Computed properties of LaWN3 (Cmcm)

LaWN3 was built from YWN3 (Cmcm) by replacing Y by La.

Our DFT code relaxed the cell in r2SCAN, with our DFT code's soft PAW datasets, plane waves to 500 eV, Gaussian smearing of 0.02 eV. That geometry also served for the hybrid HSE06 (our DFT code) and MS2 (VASP). A copy was also relaxed with PBEsol (our DFT code).

Computing times, on virtual CPUs of a shared AMD EPYC server
Method | k-points | One run
r2SCAN (our DFT code) | 7×4×7 | 91 s on 1 CPU
PBEsol (our DFT code) | 7×4×7 | 26 s on 1 CPU
MS2 (VASP) | 7×4×7 | not given
HSE06 (our DFT code) | 4×3×4 | 72 s on 1 CPU
DD-PBE0 (our DFT code) | 4×3×4 | 73 s on 1 CPU
One run is the wall time to compute the 10-atom cell from scratch, at fixed geometry with those k-points, plus any analysis of its bands, orbitals and charges, which differs between methods. One run of DD-PBE0 (our DFT code) leaves out the run for its permittivity.

Spin-orbit coupling is left out of the properties listed below, though the crystal holds W.

The crystal is orthorhombic, Cmcm (No. 63), with a = 3.527 Å, b = 13.749 Å, c = 6.317 Å. Its sites are N 4c (0, 0.0124, 1/4), 8f (0, 0.6591, 0.030); La 4c (0, 0.1794, 3/4); W 4c (0, 0.5744, 1/4). La has 7 N at 2.51 to 2.64 Å; W has 4 N at 1.81 to 1.96 Å.

At 0 K, r2SCAN finds no imaginary vibration at the zone centre.

Property | Method and value
Band gap (eV) | r2SCAN gives 1.58, HSE06 gives 2.14, PBEsol gives 1.29, MS2 gives 1.39
Formation energy (eV/atom) | r2SCAN gives −1.141, PBEsol gives −1.022
Volume per atom (Å³) | r2SCAN gives 15.32, PBEsol gives 14.95
Mean static permittivity | r2SCAN gives 20.9, PBEsol gives 21.7
Bulk modulus (GPa) | PBEsol gives 138
Harmonic-mean electron mass (m_e) | r2SCAN gives 1.027, PBEsol gives 1.012
Mean electronic permittivity | r2SCAN gives 7.48, PBEsol gives 8.53
Shear modulus (GPa) | PBEsol gives 59
Debye temperature from elasticity (K) | PBEsol gives 365

In r2SCAN the gap is indirect; the valence edge is mainly N p.

A sample of this composition has been made, with a cell that fits R3c (Talley et al., 2021).